Orthorhombic Ta2W3Mo from first principles

The starting structure is that of W (Im-3m), with 1/6 of the W replaced by Mo and 1/3 of the W replaced by Ta in one ordered arrangement.

The geometry is from PBEsol (VASP, 450 eV cutoff) under symmetry constraints. Values from the machine-learned potential PET-OMat-S follow a separate relaxation.

Computing times, on virtual CPUs of a shared server
Method | k-points | One run
PBEsol (VASP) | 15×15×3 | 5.4 min on 1 CPU
PET-OMat-S | n/a | under 1 s on 1 CPU
One run is the wall time to compute the 6-atom cell from scratch, at fixed geometry with those k-points, plus any analysis of its bands, orbitals and charges, which differs between methods.

The density of states is a broadened average over interpolated bands, and can be 20% or more from the value at the Fermi level itself.

Property | PBEsol | PET-OMat-S
Formation energy (eV/atom) | −0.043 | −0.040
Volume per atom (Å³) | 16.22 | 16.73
Bulk modulus (GPa) | n/a | 247
Density of states at E_F (states/eV per atom) | 0.50 | n/a

It has no band gap in PBEsol, and the states at the Fermi level are mainly W d and Ta d.

At 0 K, PET-OMat-S finds no imaginary vibration in a supercell of 24 atoms.

The crystal is orthorhombic (Cmm2). Its primitive cell in POSCAR format:
Ta2W3Mo
1.0
1.5874 -2.2724 0
1.5874 2.2724 0
0 0 13.493
Mo Ta W
1 2 3
Direct
0.5 0.5 0.1605
0 0 0.3274
0.5 0.5 0.5042
0 0 0.999
0 0 0.673
0.5 0.5 0.836